Relaxed structures: Mg3PtPd

The outermost plane of Mg on both faces of a (001) film of Mg3PtPd was replaced by Li, Zn or Ag. The film has 20 atoms in its cell. They relaxed, at the in-plane lattice that an earlier step gave it.

A (001) film of Mg3PtPd, about 9 Å thick ({110} on the underlying tetragonal axes), relaxed in PBEsol:
20
Lattice="8.2643 0.0008 0 -1.26 4.3853 0 0 0 19.8405" pbc="T T F"
Mg 6.642 1.908 6.325
Mg 0.935 0.269 6.392
Mg 3.834 1.101 6.49
Pd 1.722 2.869 6.667
Pt 4.701 3.724 6.687
Pt 2.28 0.655 8.738
Pd 5.345 1.536 8.777
Mg 0.303 2.461 8.769
Mg 6.068 4.117 8.813
Mg 3.194 3.291 8.854
Mg 0.936 0.269 11.027
Mg 3.81 1.095 10.987
Mg 6.701 1.925 11.072
Pd 1.659 2.85 11.063
Pt 4.724 3.731 11.102
Pt 2.303 0.662 13.153
Pd 5.282 1.518 13.174
Mg 3.171 3.285 13.35
Mg 6.069 4.117 13.449
Mg 0.362 2.478 13.515

A (001) film of Mg3PtPd, about 9 Å thick ({110} on the underlying tetragonal axes), with Li for the outermost Mg, relaxed in PBEsol:
20
Lattice="8.2643 0.0008 0 -1.26 4.3853 0 0 0 20.1905" pbc="T T F"
Li 6.456 1.855 6.515
Li 0.987 0.284 6.617
Li 3.825 1.099 6.772
Pd 1.905 2.921 6.988
Pt 4.568 3.686 6.984
Pt 2.173 0.624 8.88
Pd 5.425 1.559 8.905
Mg 0.282 2.455 8.898
Mg 6.116 4.131 8.943
Mg 3.201 3.293 9.16
Mg 3.803 1.093 11.031
Mg 0.889 0.255 11.248
Mg 6.722 1.931 11.293
Pd 1.58 2.827 11.285
Pt 4.832 3.762 11.311
Pt 2.436 0.7 13.207
Pd 5.099 1.465 13.202
Li 3.179 3.287 13.419
Li 6.017 4.103 13.573
Li 0.549 2.531 13.675

A (001) film of Mg3PtPd, about 9 Å thick ({110} on the underlying tetragonal axes), with Zn for the outermost Mg, relaxed in PBEsol:
20
Lattice="8.2643 0.0008 0 -1.26 4.3853 0 0 0 20.1905" pbc="T T F"
Zn 1.065 0.306 6.748
Zn 6.486 1.864 6.743
Pd 1.831 2.9 6.837
Zn 3.853 1.107 6.875
Pt 4.605 3.697 6.871
Mg 0.271 2.452 8.844
Mg 6.09 4.123 8.92
Pt 2.267 0.651 8.961
Pd 5.374 1.544 9.047
Mg 3.2 3.293 9.032
Pd 1.63 2.842 11.144
Mg 3.804 1.093 11.159
Pt 4.738 3.735 11.229
Mg 0.914 0.263 11.271
Mg 6.733 1.934 11.347
Pt 2.4 0.689 13.32
Zn 3.151 3.279 13.316
Pd 5.173 1.486 13.353
Zn 0.518 2.523 13.448
Zn 5.94 4.08 13.442

A (001) film of Mg3PtPd, about 9 Å thick ({110} on the underlying tetragonal axes), with Ag for the outermost Mg, relaxed in PBEsol:
20
Lattice="8.2643 0.0008 0 -1.26 4.3853 0 0 0 20.1905" pbc="T T F"
Ag 0.753 0.216 6.713
Ag 6.766 1.944 6.695
Ag 3.857 1.108 6.772
Pd 1.795 2.889 6.869
Pt 4.654 3.711 6.886
Mg 0.275 2.453 8.829
Mg 6.105 4.128 8.907
Pt 2.214 0.636 9.004
Mg 3.205 3.294 9.013
Pd 5.402 1.552 9.076
Pd 1.602 2.834 11.114
Mg 3.8 1.092 11.177
Pt 4.79 3.75 11.186
Mg 0.899 0.258 11.284
Mg 6.729 1.933 11.362
Pt 2.351 0.675 13.305
Pd 5.209 1.497 13.321
Ag 3.148 3.278 13.418
Ag 0.239 2.442 13.495
Ag 6.251 4.17 13.477
